Relaxed structures from a DFT study of Ir on Ti's site in TiO2 (P42/mnm)

They can include metastable forms and reference structures, such as a clean host or a free molecule. Learned potentials proposed many of the starting structures, and made any amorphous part.

A periodic cell (IrO52Ti25, charge -1), relaxed in r2SCAN:
78
Lattice="9.1927 0 -2.9531 0 4.5963 -8.8593 4.5963 9.1927 0" pbc="T T T"
O 8.246 5.54 -10.275
Ti 6.883 6.895 -10.34
O 10.098 8.294 -10.339
O 8.306 10.081 -10.34
Ti 11.486 11.481 -10.343
O 10.09 12.892 -10.331
Ti 4.606 4.598 -8.857
Ti 9.193 4.594 -8.916
O 1.426 6.022 -8.861
O 10.594 5.997 -8.865
O 3.204 7.798 -8.857
Ti 9.196 9.182 -8.868
O 6.004 10.587 -8.858
O 10.588 10.587 -8.851
O 7.801 12.382 -8.859
O 12.391 12.39 -8.871
O 5.977 6.01 -8.847
O 7.786 7.808 -8.85
Ti 4.606 9.199 -8.838
O 5.499 3.703 -7.386
O 3.698 5.492 -7.376
O 8.29 5.5 -7.386
Ti 2.302 6.893 -7.383
Ti 6.91 6.892 -7.381
O 5.496 8.297 -7.377
O 10.098 8.288 -7.381
O 3.698 10.088 -7.371
O 8.3 10.078 -7.383
O 12.892 10.098 -7.38
Ti 6.914 11.483 -7.376
Ti 11.509 11.482 -7.393
O 0.949 3.649 -7.324
O 3.217 3.184 -5.892
O 7.785 3.211 -5.92
Ti 4.602 4.59 -5.906
Ti 9.19 4.6 -5.937
O 5.995 5.996 -5.905
O 10.591 5.992 -5.915
O 3.203 7.796 -5.897
O 7.798 7.794 -5.906
Ti 4.6 9.191 -5.875
Ti 9.202 9.199 -5.906
O 6.008 10.578 -5.892
O 10.577 10.605 -5.92
O 12.845 10.138 -4.49
Ti 2.288 2.304 -4.423
Ti 6.885 2.303 -4.435
O 0.9 3.692 -4.432
O 5.494 3.71 -4.428
O 10.094 3.701 -4.439
O 3.695 5.5 -4.432
O 8.296 5.492 -4.434
Ti 2.303 6.895 -4.43
Ti 6.888 6.898 -4.433
Ti 11.49 6.892 -4.429
O 5.503 8.289 -4.424
O 10.095 8.298 -4.435
O 8.295 10.086 -4.426
Ir 9.191 0.002 -2.952
O 5.992 1.408 -2.952
O 3.205 3.201 -2.96
O 7.788 3.201 -2.953
Ti 9.185 4.586 -2.972
O 6.006 5.981 -2.961
O 10.588 5.991 -2.955
O 7.815 7.78 -2.963
Ti 9.185 9.187 -2.952
O 1.403 1.399 -2.941
Ti 4.599 4.605 -2.945
O 3.199 7.791 -2.948
O 12.367 7.766 -2.95
Ti 4.608 9.191 -2.895
O 3.703 0.898 -1.48
Ti 2.306 2.311 -1.471
O 5.485 3.707 -1.471
O 3.696 5.496 -1.474
Ti 6.909 6.884 -1.47
O 5.548 8.248 -1.534

A periodic cell (IrO52Ti25, charge +1, atomic moments summing to 1.8 μB), relaxed in r2SCAN:
78
Lattice="9.1927 0 -2.9531 0 4.5963 -8.8593 4.5963 9.1927 0" pbc="T T T"
O 8.283 5.507 -10.305
Ti 6.877 6.907 -10.341
O 10.101 8.289 -10.336
O 8.305 10.088 -10.333
Ti 11.46 11.469 -10.295
O 10.094 12.89 -10.336
Ti 4.602 4.614 -8.858
O 1.365 5.957 -8.857
O 5.999 5.996 -8.857
O 10.59 5.994 -8.862
O 3.186 7.775 -8.861
O 7.799 7.791 -8.858
Ti 4.591 9.205 -8.867
Ti 9.177 9.168 -8.851
O 5.992 10.594 -8.858
O 10.594 10.593 -8.856
O 7.795 12.392 -8.862
O 12.393 12.395 -8.862
Ti 9.198 4.597 -8.812
O 0.912 3.688 -7.356
O 5.498 3.696 -7.381
O 3.695 5.495 -7.386
O 8.294 5.497 -7.364
Ti 2.327 6.917 -7.352
Ti 6.89 6.896 -7.377
O 5.494 8.295 -7.391
O 10.099 8.29 -7.382
O 3.694 10.095 -7.392
O 8.302 10.086 -7.383
O 12.893 10.093 -7.394
Ti 6.926 11.49 -7.398
Ti 11.495 11.505 -7.37
O 3.197 3.198 -5.906
O 7.8 3.194 -5.9
Ti 4.598 4.597 -5.906
Ti 9.173 4.578 -5.886
O 5.995 5.994 -5.905
O 10.593 5.995 -5.903
O 3.2 7.794 -5.909
O 7.798 7.794 -5.906
Ti 4.617 9.213 -5.927
Ti 9.204 9.192 -5.906
O 5.993 10.595 -5.911
O 10.596 10.59 -5.905
Ti 11.466 6.868 -4.458
O 12.881 10.1 -4.457
Ti 2.303 2.282 -4.445
Ti 6.87 2.297 -4.413
O 0.899 3.696 -4.418
O 5.491 3.702 -4.429
O 10.099 3.694 -4.419
O 3.694 5.498 -4.43
O 8.3 5.494 -4.421
Ti 2.304 6.894 -4.427
Ti 6.907 6.896 -4.437
O 5.499 8.292 -4.447
O 10.097 8.294 -4.426
O 8.295 10.093 -4.43
O 5.998 1.396 -2.95
O 3.198 3.196 -2.956
O 7.801 3.194 -2.954
Ti 4.617 4.621 -2.959
O 5.994 5.997 -2.954
O 10.607 6.013 -2.95
O 3.203 7.795 -2.95
O 7.793 7.793 -2.954
O 12.428 7.832 -2.954
Ti 4.604 9.19 -2.999
Ti 9.188 9.172 -2.952
O 1.4 1.393 -2.95
Ti 9.203 4.578 -2.945
O 3.699 0.899 -1.475
Ti 2.333 2.322 -1.517
O 5.488 3.7 -1.478
O 3.693 5.5 -1.475
Ti 6.915 6.873 -1.471
O 5.509 8.281 -1.505
Ir 0.001 0.003 0

A periodic cell (IrO52Ti25, charge +3), relaxed in r2SCAN:
78
Lattice="9.1927 0 -2.9531 0 4.5963 -8.8593 4.5963 9.1927 0" pbc="T T T"
O 8.316 5.48 -10.332
Ti 6.858 6.944 -10.34
O 10.114 8.274 -10.338
O 8.314 10.08 -10.328
O 10.112 12.89 -10.346
Ti 11.427 11.445 -10.247
Ti 4.615 4.619 -8.868
O 1.319 5.914 -8.854
O 6.02 5.982 -8.863
O 10.601 5.989 -8.874
O 3.188 7.766 -8.864
O 7.816 7.773 -8.862
Ti 4.581 9.229 -8.882
O 5.994 10.602 -8.861
O 7.807 12.391 -8.868
O 12.4 12.396 -8.875
Ir 4.61 13.784 -8.858
Ti 9.19 9.113 -8.835
O 10.6 10.584 -8.842
Ti 9.194 4.603 -8.743
O 0.902 3.713 -7.38
O 5.507 3.69 -7.374
O 3.697 5.495 -7.397
Ti 6.867 6.893 -7.372
O 5.502 8.296 -7.397
O 10.109 8.281 -7.38
O 3.698 10.102 -7.405
O 8.313 10.08 -7.384
O 12.903 10.099 -7.407
Ti 6.977 11.466 -7.42
O 8.298 5.491 -7.349
Ti 2.382 6.952 -7.328
Ti 11.488 11.516 -7.342
Ti 4.644 9.236 -5.96
O 3.189 3.208 -5.916
O 7.814 3.177 -5.883
Ti 4.596 4.607 -5.918
Ti 9.153 4.553 -5.851
O 5.998 5.996 -5.903
O 10.599 5.989 -5.911
O 3.212 7.798 -5.902
O 7.81 7.788 -5.907
Ti 9.205 9.184 -5.89
O 5.996 10.608 -5.93
O 10.621 10.575 -5.896
Ti 2.3 2.283 -4.471
Ti 11.434 6.836 -4.488
O 5.51 8.296 -4.463
Ti 6.848 2.306 -4.39
O 0.907 3.685 -4.405
O 5.497 3.702 -4.429
O 10.111 3.686 -4.41
O 3.704 5.501 -4.432
O 8.306 5.489 -4.411
Ti 2.31 6.884 -4.429
Ti 6.927 6.906 -4.442
O 10.11 8.29 -4.413
O 8.304 10.094 -4.438
O 12.911 10.072 -4.434
Ti 4.607 9.197 -3.069
O 3.209 3.202 -2.971
O 7.817 3.18 -2.951
Ti 4.641 4.649 -2.976
O 12.485 7.877 -2.958
Ti 9.188 9.173 -2.951
O 1.41 1.389 -2.937
O 6.005 1.391 -2.944
Ti 9.229 4.578 -2.934
O 5.993 6.012 -2.949
O 10.622 6.019 -2.946
O 3.211 7.793 -2.937
O 7.79 7.803 -2.948
Ti 2.38 2.35 -1.564
O 3.695 0.896 -1.465
O 5.496 3.703 -1.485
O 3.697 5.509 -1.472
Ti 6.963 6.837 -1.476
O 5.498 8.305 -1.477

A periodic cell (IrO52Ti25, charge +3, atomic moments summing to 1.9 μB), relaxed in r2SCAN:
78
Lattice="9.1927 0 -2.9531 0 4.5963 -8.8593 4.5963 9.1927 0" pbc="T T T"
Ir 9.189 4.602 -11.809
O 8.302 5.489 -10.4
Ti 6.818 6.969 -10.337
O 10.109 8.275 -10.346
O 8.313 10.078 -10.325
Ti 11.435 11.457 -10.263
O 10.102 12.89 -10.344
Ti 4.606 4.613 -8.866
O 1.356 5.947 -8.864
O 6.008 5.986 -8.867
O 10.585 5.987 -8.875
O 3.185 7.774 -8.866
O 7.81 7.772 -8.868
Ti 4.57 9.221 -8.871
O 5.998 10.591 -8.864
O 7.8 12.385 -8.866
O 12.401 12.401 -8.87
Ti 9.204 9.114 -8.843
O 10.602 10.581 -8.841
Ti 9.205 4.595 -8.746
O 5.498 3.695 -7.377
O 3.695 5.495 -7.395
O 8.297 5.486 -7.373
Ti 6.872 6.892 -7.375
O 5.496 8.293 -7.397
O 10.102 8.283 -7.374
O 3.694 10.097 -7.395
O 8.31 10.074 -7.391
O 12.899 10.094 -7.39
Ti 6.977 11.447 -7.409
Ti 11.482 11.517 -7.357
O 5.498 12.892 -7.436
Ti 2.359 6.927 -7.341
Ti 4.637 9.22 -5.962
O 3.187 3.203 -5.918
O 7.803 3.186 -5.887
Ti 4.59 4.602 -5.922
Ti 9.156 4.569 -5.85
O 5.996 5.998 -5.904
O 10.59 5.993 -5.908
O 3.203 7.794 -5.904
O 7.798 7.79 -5.907
Ti 9.208 9.188 -5.889
O 5.99 10.602 -5.925
O 10.607 10.586 -5.894
Ti 2.315 2.272 -4.457
Ti 11.433 6.859 -4.47
O 8.295 0.895 -4.379
Ti 6.818 2.34 -4.402
O 0.894 3.694 -4.423
O 5.484 3.714 -4.42
O 10.099 3.691 -4.417
O 3.692 5.504 -4.438
O 8.298 5.496 -4.415
Ti 2.302 6.895 -4.427
Ti 6.925 6.897 -4.438
O 5.497 8.302 -4.438
O 10.098 8.293 -4.416
O 8.295 10.094 -4.435
Ti 4.59 9.195 -3.067
O 3.192 3.207 -2.97
Ti 4.59 4.674 -2.968
O 1.393 1.386 -2.941
O 5.993 1.404 -2.945
O 7.795 3.198 -2.948
Ti 9.223 4.564 -2.941
O 5.983 6.016 -2.944
O 10.608 6.014 -2.946
O 3.209 7.799 -2.937
O 7.784 7.804 -2.944
O 12.439 7.838 -2.949
Ti 9.186 9.174 -2.945
O 3.691 0.899 -1.467
Ti 2.358 2.332 -1.549
O 5.482 3.709 -1.487
O 3.685 5.513 -1.466
Ti 6.976 6.815 -1.475
O 5.489 8.3 -1.407

A periodic cell (IrO52Ti25, atomic moments summing to 0.9 μB), relaxed in r2SCAN:
78
Lattice="9.1927 0 -2.9531 0 4.5963 -8.8593 4.5963 9.1927 0" pbc="T T T"
O 8.262 5.527 -10.289
Ti 6.871 6.907 -10.338
O 10.097 8.287 -10.34
O 8.307 10.083 -10.337
Ti 11.47 11.47 -10.317
O 10.095 12.892 -10.333
Ti 4.608 4.605 -8.857
Ti 9.196 4.589 -8.877
O 1.395 5.989 -8.864
O 5.985 6.003 -8.85
O 10.591 5.996 -8.86
O 3.193 7.786 -8.86
O 7.792 7.801 -8.852
Ti 9.193 9.169 -8.864
O 6.004 10.588 -8.86
O 10.593 10.588 -8.853
O 7.798 12.383 -8.863
O 12.391 12.396 -8.861
Ir 4.603 13.783 -8.858
Ti 4.602 9.202 -8.84
O 5.495 3.701 -7.386
O 3.693 5.492 -7.381
O 8.293 5.499 -7.376
Ti 2.313 6.903 -7.367
Ti 6.905 6.894 -7.377
O 5.494 8.296 -7.384
O 10.1 8.29 -7.381
O 3.697 10.094 -7.38
O 8.301 10.08 -7.385
O 12.891 10.097 -7.389
Ti 6.923 11.484 -7.387
Ti 11.504 11.49 -7.38
O 0.938 3.659 -7.322
O 3.213 3.186 -5.896
O 7.788 3.208 -5.913
Ti 4.599 4.59 -5.906
Ti 9.179 4.592 -5.925
O 5.995 5.995 -5.905
O 10.593 5.996 -5.907
O 3.2 7.793 -5.904
O 7.798 7.794 -5.906
Ti 4.613 9.198 -5.888
Ti 9.202 9.198 -5.906
O 6.006 10.581 -5.898
O 10.581 10.602 -5.916
O 12.856 10.129 -4.485
Ti 2.293 2.297 -4.434
Ti 6.873 2.304 -4.425
O 0.902 3.692 -4.422
O 5.492 3.709 -4.426
O 10.095 3.695 -4.43
O 3.694 5.499 -4.431
O 8.298 5.493 -4.428
Ti 2.303 6.894 -4.429
Ti 6.891 6.896 -4.436
Ti 11.48 6.883 -4.446
O 5.5 8.29 -4.435
O 10.1 8.297 -4.43
O 8.298 10.088 -4.426
O 3.2 3.201 -2.959
O 7.79 3.199 -2.951
Ti 9.19 4.585 -2.971
O 6.001 5.988 -2.959
O 10.599 6.003 -2.951
O 3.202 7.793 -2.952
O 7.808 7.785 -2.961
Ti 9.182 9.182 -2.954
O 1.402 1.394 -2.95
O 5.996 1.406 -2.949
Ti 4.602 4.619 -2.948
O 12.397 7.801 -2.948
Ti 4.603 9.196 -2.934
O 3.698 0.898 -1.478
Ti 2.322 2.32 -1.496
O 5.484 3.706 -1.474
O 3.696 5.502 -1.472
Ti 6.919 6.877 -1.473
O 5.53 8.261 -1.525

A periodic cell (IrO52Ti25, charge +2, atomic moments summing to 2.8 μB), relaxed in r2SCAN:
78
Lattice="9.1927 0 -2.9531 0 4.5963 -8.8593 4.5963 9.1927 0" pbc="T T T"
O 8.293 5.498 -10.374
Ti 6.841 6.951 -10.34
O 10.106 8.295 -10.335
O 8.306 10.085 -10.329
Ti 11.456 11.478 -10.299
O 10.09 12.888 -10.339
Ti 4.605 4.616 -8.866
O 1.38 5.976 -8.857
O 6.006 5.989 -8.862
O 10.588 5.991 -8.874
O 3.193 7.781 -8.863
O 7.807 7.785 -8.864
Ti 4.574 9.214 -8.87
O 5.993 10.589 -8.861
O 7.798 12.388 -8.861
O 12.398 12.396 -8.872
Ti 9.199 4.602 -8.767
Ti 9.202 9.142 -8.845
O 10.6 10.59 -8.85
O 5.5 3.693 -7.378
O 3.705 5.498 -7.386
O 8.297 5.494 -7.382
Ti 2.335 6.912 -7.362
Ti 6.877 6.901 -7.375
O 5.496 8.294 -7.388
O 10.099 8.289 -7.377
O 3.693 10.088 -7.388
O 8.304 10.085 -7.384
O 12.896 10.091 -7.378
Ti 6.958 11.454 -7.402
Ti 11.485 11.516 -7.372
O 5.502 12.89 -7.421
O 3.189 3.202 -5.912
O 7.806 3.19 -5.897
Ti 4.586 4.597 -5.92
Ti 9.177 4.575 -5.863
O 5.997 5.995 -5.905
O 10.593 5.995 -5.909
O 3.2 7.794 -5.903
O 7.796 7.793 -5.906
Ti 4.616 9.216 -5.949
Ti 9.211 9.192 -5.891
O 5.987 10.599 -5.915
O 10.605 10.586 -5.899
O 8.291 0.899 -4.391
Ti 2.311 2.273 -4.441
Ti 6.837 2.333 -4.41
O 0.897 3.697 -4.434
O 5.49 3.703 -4.427
O 10.101 3.7 -4.424
O 3.695 5.499 -4.435
O 8.297 5.494 -4.423
Ti 2.302 6.895 -4.428
Ti 6.918 6.889 -4.438
Ti 11.458 6.875 -4.448
O 5.497 8.295 -4.43
O 10.088 8.291 -4.425
O 8.293 10.095 -4.434
O 5.994 1.4 -2.951
O 3.193 3.198 -2.962
O 7.801 3.199 -2.951
Ti 4.592 4.646 -2.966
O 12.414 7.812 -2.954
Ti 4.598 9.187 -3.044
O 1.395 1.392 -2.939
Ti 9.218 4.572 -2.942
O 5.986 6.003 -2.948
O 10.6 6.007 -2.949
O 3.206 7.797 -2.938
O 7.787 7.799 -2.949
Ti 9.187 9.171 -2.945
O 3.703 0.9 -1.473
Ti 2.337 2.31 -1.513
O 5.488 3.703 -1.483
O 3.688 5.494 -1.476
Ti 6.951 6.834 -1.472
O 5.5 8.29 -1.437
Ir 0 0.002 0

A periodic cell (IrO128Ti63, charge -1), relaxed in r2SCAN:
192
Lattice="-9.1927 -9.1927 0 9.1927 -9.1927 0 0 -9.1927 11.8124" pbc="T T T"
O -1.403 -15.184 0
Ti -0.002 -13.791 0
O -3.197 -12.39 0
O 1.398 -12.391 0
O -5.989 -10.597 -0.001
O -1.397 -10.592 0
O 3.198 -10.591 0
Ti -4.597 -9.194 0
Ti 0 -9.194 0
Ti 4.596 -9.193 0
O -3.198 -7.796 0
O 1.398 -7.796 -0.001
O 5.989 -7.79 0
O -5.992 -5.994 0.001
O -1.398 -5.996 0
O 3.197 -5.997 0
Ti -4.596 -4.597 0
Ti 0.001 -4.596 0
Ti 4.597 -4.598 0
O -3.2 -3.201 -0.001
O 1.403 -3.204 0
O -1.419 -1.419 0.001
Ir 0.003 -0.004 0
O -0.944 -17.442 1.531
Ti -2.307 -16.082 1.473
Ti 2.298 -16.09 1.476
O -3.702 -14.684 1.478
O 0.897 -14.686 1.478
O -5.489 -12.897 1.479
O -0.901 -12.888 1.476
O 3.696 -12.889 1.475
Ti -6.883 -11.499 1.477
Ti -2.299 -11.492 1.478
Ti 2.296 -11.491 1.478
Ti 6.892 -11.495 1.473
O -8.247 -10.138 1.532
O -3.693 -10.095 1.476
O 0.9 -10.094 1.477
O 5.491 -10.091 1.478
O -5.491 -8.297 1.478
O -0.9 -8.294 1.477
O 3.694 -8.293 1.475
Ti -2.296 -6.896 1.478
Ti 2.298 -6.895 1.478
O -3.696 -5.497 1.475
O 0.901 -5.5 1.475
O -0.897 -3.703 1.478
Ti 0.001 -18.389 2.897
O 1.401 -16.986 2.945
O 7.794 -10.593 2.944
O -3.213 -16.978 2.962
O -1.408 -15.174 2.962
O 3.202 -15.185 2.959
Ti -4.596 -13.791 2.955
Ti -0.005 -13.793 2.952
Ti 4.596 -13.79 2.955
O -7.784 -12.406 2.962
O -3.197 -12.391 2.955
O 1.396 -12.391 2.952
O 5.991 -12.394 2.959
O -5.978 -10.602 2.963
O -1.397 -10.592 2.954
O 3.197 -10.59 2.952
Ti -4.597 -9.197 2.952
Ti -0.001 -9.194 2.963
Ti 4.599 -9.189 2.953
O -3.198 -7.797 2.952
O 1.397 -7.796 2.953
O -1.396 -5.997 2.953
O 3.197 -5.998 2.956
Ti 0.005 -4.595 2.952
O 0.902 -19.287 4.426
O -0.9 -17.484 4.424
O 3.695 -17.489 4.428
Ti -2.291 -16.094 4.428
Ti 2.298 -16.088 4.422
O -3.698 -14.689 4.435
O 0.897 -14.691 4.428
O 5.497 -14.691 4.428
O -5.495 -12.892 4.435
O -0.898 -12.886 4.433
O 3.695 -12.889 4.429
O 8.296 -12.889 4.428
Ti -6.9 -11.486 4.43
Ti -2.297 -11.492 4.433
Ti 2.295 -11.489 4.428
Ti 6.896 -11.49 4.421
O -3.691 -10.091 4.433
O 0.897 -10.092 4.434
O 5.497 -10.091 4.428
O -0.899 -8.296 4.434
O 3.691 -8.296 4.433
Ti -2.295 -6.898 4.428
Ti 2.297 -6.897 4.434
O 0.898 -5.502 4.433
O -1.398 -19.784 5.901
Ti 0.001 -18.385 5.873
O -3.2 -16.987 5.908
O 1.399 -16.986 5.902
O -5.996 -15.19 5.909
O -1.399 -15.186 5.908
O 3.197 -15.19 5.903
Ti -4.597 -13.79 5.904
Ti 0 -13.79 5.906
Ti 4.597 -13.789 5.908
O -7.793 -12.394 5.908
O -3.197 -12.39 5.909
O 1.399 -12.393 5.903
O 5.997 -12.39 5.903
O -5.992 -10.593 5.909
O -1.399 -10.593 5.91
O 3.2 -10.593 5.904
Ti -4.596 -9.194 5.906
Ti -0.001 -9.195 5.939
Ti 4.596 -9.194 5.906
O -3.201 -7.794 5.903
O 1.398 -7.796 5.91
O -1.399 -5.994 5.904
Ti 0 -4.597 5.906
O -0.897 -22.078 7.38
Ti -2.297 -20.682 7.378
Ti 2.295 -20.681 7.384
O -3.691 -19.283 7.379
O 0.899 -19.284 7.378
O -5.497 -17.489 7.384
O -0.897 -17.488 7.378
O 3.691 -17.488 7.38
Ti -6.896 -16.09 7.39
Ti -2.295 -16.091 7.384
Ti 2.297 -16.088 7.379
Ti 6.9 -16.094 7.383
O -8.296 -14.691 7.384
O -3.695 -14.691 7.383
O 0.898 -14.694 7.379
O 5.495 -14.688 7.377
O -5.498 -12.889 7.384
O -0.897 -12.889 7.384
O 3.698 -12.891 7.377
Ti -2.297 -11.491 7.39
Ti 2.292 -11.486 7.384
O -3.695 -10.091 7.384
O 0.9 -10.095 7.387
O -0.902 -8.293 7.387
Ti 0.001 -18.386 8.849
O 5.979 -16.978 8.849
O 7.784 -15.174 8.85
Ti -0.004 -22.985 8.86
O -3.197 -21.582 8.856
O 1.396 -21.583 8.859
O -1.397 -19.784 8.859
O 3.198 -19.783 8.86
Ti -4.599 -18.391 8.86
Ti 4.598 -18.383 8.859
O -7.794 -16.986 8.868
O -3.197 -16.99 8.859
O 1.398 -16.988 8.858
O -5.991 -15.186 8.853
O -1.396 -15.189 8.86
O 3.197 -15.189 8.857
Ti -4.596 -13.79 8.857
Ti 0.005 -13.787 8.86
Ti 4.597 -13.789 8.857
O -3.202 -12.395 8.853
O 1.408 -12.407 8.85
O -1.401 -10.593 8.867
O 3.213 -10.602 8.85
Ti 0.002 -9.193 8.915
O 0.897 -23.877 10.334
O -0.901 -22.08 10.337
O 3.696 -22.082 10.337
Ti -2.298 -20.684 10.334
Ti 2.296 -20.684 10.335
O -3.694 -19.287 10.336
O 0.9 -19.286 10.335
O 5.491 -19.283 10.334
O -5.491 -17.489 10.334
O -0.9 -17.486 10.335
O 3.694 -17.485 10.336
O 8.247 -17.443 10.281
Ti -6.893 -16.084 10.339
Ti -2.296 -16.089 10.334
Ti 2.298 -16.087 10.334
Ti 6.885 -16.081 10.336
O -3.696 -14.69 10.336
O 0.901 -14.692 10.336
O 5.489 -14.683 10.333
O -0.897 -12.894 10.334
O 3.702 -12.896 10.334
Ti -2.298 -11.491 10.336
Ti 2.306 -11.5 10.34
O 0.944 -10.138 10.28
O -7.775 -16.967 11.811

A periodic cell (IrO128Ti63, charge +1, atomic moments summing to 1.8 μB), relaxed in r2SCAN:
192
Lattice="-9.1927 -9.1927 0 9.1927 -9.1927 0 0 -9.1927 11.8124" pbc="T T T"
O -1.395 -15.196 -0.001
Ti 0.001 -13.792 0.001
O -3.2 -12.393 0
O 1.4 -12.394 0
O -6.002 -10.588 0.001
O -1.398 -10.592 0
O 3.2 -10.594 0
Ti -4.594 -9.19 -0.001
Ti 0 -9.194 0
Ti 4.594 -9.197 0
O -7.829 -7.83 0.001
O -3.2 -7.794 0
O 1.399 -7.795 -0.001
O -6.008 -6.01 0.001
O -1.4 -5.993 -0.001
O 3.2 -5.994 0
Ti -4.596 -4.597 0
Ti -0.001 -4.596 -0.001
Ti 4.597 -4.598 0
O 1.395 -3.191 0
O -1.364 -1.365 -0.001
Ir -0.001 0 0
O -0.909 -17.479 1.51
Ti -2.316 -16.071 1.474
Ti 2.322 -16.068 1.514
O -3.699 -14.687 1.477
O 0.901 -14.698 1.475
O -5.493 -12.893 1.477
O -0.901 -12.894 1.476
O 3.7 -12.893 1.475
Ti -6.873 -11.507 1.475
Ti -2.297 -11.492 1.473
Ti 2.298 -11.492 1.477
Ti 6.871 -11.516 1.515
O -8.285 -10.102 1.51
O -3.699 -10.095 1.476
O 0.901 -10.094 1.473
O 5.504 -10.095 1.474
O -5.503 -8.294 1.475
O -0.9 -8.293 1.473
O 3.7 -8.293 1.476
Ti -2.296 -6.894 1.477
Ti 2.297 -6.896 1.472
O -3.698 -5.494 1.474
O 0.901 -5.494 1.475
O -0.9 -3.691 1.474
O -1.398 -10.593 2.95
Ti 0.001 -9.194 2.939
O 1.399 -7.794 2.949
O 3.2 -5.994 2.95
Ti -0.001 -18.387 3.006
O -3.195 -16.989 2.955
O 1.397 -16.99 2.953
O -1.398 -15.192 2.955
O 3.197 -15.191 2.958
Ti -4.597 -13.79 2.96
Ti -0.001 -13.792 2.954
Ti 4.596 -13.791 2.953
O -7.795 -12.389 2.956
O -3.201 -12.393 2.95
O 1.4 -12.395 2.951
O 5.997 -12.391 2.958
O -5.997 -10.591 2.956
O 3.202 -10.594 2.951
O 7.795 -10.592 2.952
Ti -4.595 -9.195 2.954
Ti 4.597 -9.192 2.954
O -3.201 -7.793 2.95
O -1.4 -5.992 2.951
Ti 0.004 -4.595 2.953
O 0.899 -19.286 4.448
O -0.901 -17.487 4.448
O 3.693 -17.487 4.431
Ti -2.303 -16.083 4.432
O -3.698 -14.689 4.431
O 0.9 -14.694 4.431
O 5.495 -14.688 4.426
O -5.496 -12.891 4.432
O -0.901 -12.892 4.428
O 3.699 -12.892 4.426
O 8.293 -12.887 4.43
Ti -6.891 -11.497 4.433
Ti -2.302 -11.496 4.416
Ti 2.3 -11.493 4.428
O -3.697 -10.095 4.428
O 0.901 -10.094 4.419
O 5.5 -10.094 4.43
O -0.899 -8.293 4.419
O 3.697 -8.293 4.428
Ti -2.299 -6.894 4.427
Ti 2.302 -6.891 4.414
O 0.901 -5.496 4.427
Ti 2.289 -16.1 4.455
Ti 6.906 -11.482 4.455
O -1.397 -19.785 5.916
Ti -0.002 -18.386 5.936
O -3.2 -16.986 5.909
O 1.397 -16.99 5.916
O -5.995 -15.189 5.905
O -1.399 -15.187 5.91
O 3.198 -15.189 5.907
Ti -4.596 -13.789 5.912
Ti 0 -13.79 5.906
Ti 4.597 -13.79 5.901
O -7.793 -12.393 5.909
O -3.198 -12.391 5.905
O 1.4 -12.393 5.902
O 5.996 -12.392 5.907
O -5.993 -10.593 5.91
O -1.397 -10.59 5.896
O 3.2 -10.594 5.903
Ti -4.596 -9.194 5.906
Ti 0.001 -9.193 5.876
Ti 4.597 -9.194 5.906
O -3.199 -7.794 5.902
O 1.398 -7.795 5.896
O -1.399 -5.995 5.903
Ti 0 -4.597 5.906
O -0.901 -22.084 7.385
Ti -2.302 -20.689 7.398
Ti 2.299 -20.685 7.385
O -3.697 -19.287 7.385
O 0.9 -19.287 7.393
O -5.5 -17.486 7.382
O -0.901 -17.487 7.393
O 3.698 -17.485 7.385
Ti -6.906 -16.097 7.356
Ti -2.3 -16.087 7.385
Ti 2.302 -16.084 7.396
Ti 6.891 -16.084 7.38
O -8.293 -14.693 7.382
O -3.699 -14.688 7.386
O 0.901 -14.688 7.385
O 5.496 -14.689 7.38
O -5.495 -12.892 7.386
O -0.9 -12.886 7.382
O 3.698 -12.891 7.381
Ti -2.288 -11.48 7.358
Ti 2.304 -11.497 7.38
O -3.693 -10.093 7.382
O 0.901 -10.093 7.364
O -0.898 -8.294 7.364
Ti 0.003 -9.193 8.806
Ti -0.004 -22.984 8.86
O -3.2 -21.587 8.863
O 1.4 -21.588 8.861
O -1.399 -19.786 8.863
O 3.201 -19.787 8.862
Ti -4.598 -18.388 8.858
Ti -0.001 -18.387 8.873
Ti 4.596 -18.385 8.859
O -7.795 -16.988 8.86
O -3.202 -16.986 8.861
O 1.399 -16.987 8.863
O 5.997 -16.989 8.856
O -5.996 -15.189 8.854
O -1.4 -15.185 8.861
O 3.201 -15.187 8.862
O 7.795 -15.192 8.856
Ti -4.595 -13.788 8.859
Ti 0.001 -13.789 8.858
Ti 4.598 -13.791 8.852
O -3.197 -12.389 8.854
O 1.398 -12.388 8.857
O -1.396 -10.59 8.859
O 3.196 -10.592 8.857
O 0.9 -23.889 10.338
O -0.901 -22.086 10.337
O 3.699 -22.086 10.338
Ti -2.297 -20.684 10.341
Ti 2.296 -20.686 10.336
O -3.7 -19.287 10.336
O 0.9 -19.287 10.339
O 5.503 -19.286 10.337
O -5.504 -17.485 10.338
O -0.901 -17.486 10.339
O 3.7 -17.485 10.336
O 8.286 -17.478 10.301
Ti -6.871 -16.063 10.297
Ti -2.298 -16.088 10.336
Ti 2.298 -16.088 10.339
Ti 6.875 -16.074 10.338
O -3.699 -14.687 10.337
O 0.901 -14.686 10.336
O 5.494 -14.687 10.335
O -0.901 -12.883 10.337
O 3.7 -12.893 10.335
Ti -2.321 -11.512 10.298
Ti 2.316 -11.511 10.338
O 0.909 -10.101 10.303
O 6.002 -16.992 11.811
O -3.184 -12.378 11.811
